Crystal record: Gd2Mo3Si4 (P21/c)

The starting structure is that of Tm2Mo3Si4 (P21/c), with Tm replaced by Gd.

Method
VASP relaxed the atoms and the lattice in PBE+U, with PBE PAW potentials (Si, Mo_pv, Gd), a 520 eV cutoff, Gaussian smearing of 0.1 eV, U = 6 eV on Gd f and 4×4×4 k-points along the computed cell's own vectors. The spins are collinear and spin–orbit coupling is left out, so no moment has an orbital part. An atom's moment is the part within a sphere round it, so the atoms' moments needn't add up to the cell's. In a test, a search of spin orders like the one below ended with antiparallel spins for three in four known antiferromagnets, and with parallel ones for seven in eight ferromagnets.

Computing times, on virtual CPUs of a shared Intel Xeon server
Method | k-points | Work | Runs | Total CPU time
PBE+U (VASP) | 4×4×4 | 1 cell of 18 atoms, relaxed | 4 | 15 h
A total includes any relaxation, mostly from another method's geometry, and further runs for band edges, spin states, other properties or references, whose cells and meshes can differ.

The PBE+U formation energy is against the pure elements, each relaxed by the same method, and has no fitted corrections. In a test on known compounds, such values lay typically 0.05 eV per atom from measured enthalpies, and over 0.18 in one case of ten. It doesn't show whether the crystal is stable against other compounds.

Structure
The crystal is monoclinic, P21/c (No. 14), with a = 6.901 Å, b = 6.958 Å, c = 6.802 Å, β = 109.0°. These and the sites are of the conventional cell, and the computed one has 18 atoms.

Element | Site | Position | Spin moment in PBE+U (μB)
Si | 4e | 0.0920, 0.0463, 0.3704 | −0.01
Si | 4e | 0.4943, 0.1317, 0.1280 | −0.01
Mo | 2d | 1/2, 0, 1/2 | −0.16
Mo | 4e | 0.2521, 0.3378, 0.2489 | −0.10
Gd | 4e | 0.1899, 0.8309, 0.0617 | 6.90

Results
Net spin moment of the 18-atom cell: PBE+U gives 27.95 μB
Formation energy: PBE+U gives −0.612 eV/atom
Volume: PBE+U gives 17.16 Å³ per atom

In PBE+U the state given has parallel spins, and no gap or one of under 0.1 eV. Its spins started with sizes of 7 μB on Gd. The crystal was first relaxed from a start with parallel spins, and two other patterns of signs were then tried at that geometry. The first state is the one given. The nearest other had antiparallel spins that cancel, and lay 3 meV per atom of Gd above it. So small a difference leaves the true order open. The relaxation kept the symmetry of the atoms and their starting spins. Any distortions of under 0.02 Å were then averaged out.